Relaxed structures: Hf3FeCo2

In Hf3FeCo2, every Co atom was replaced by Ni or Ir. Each began in the structure of Hf3FeCo2, and the atoms and the lattice relaxed within its symmetry.

Hf3FeIr2 (P4/mmm), held on the lattice of Hf3FeCo2, spin-polarized, relaxed in PBEsol (VASP):
{"group": "P4/mmm", "cell": {"a": 3.102, "c": 9.321}, "sites": [["Fe", "1d", 0.5, 0.5, 0.5], ["Hf", "1a", 0, 0, 0], ["Hf", "2g", 0, 0, 0.3441], ["Ir", "2h", 0.5, 0.5, 0.1713]]}
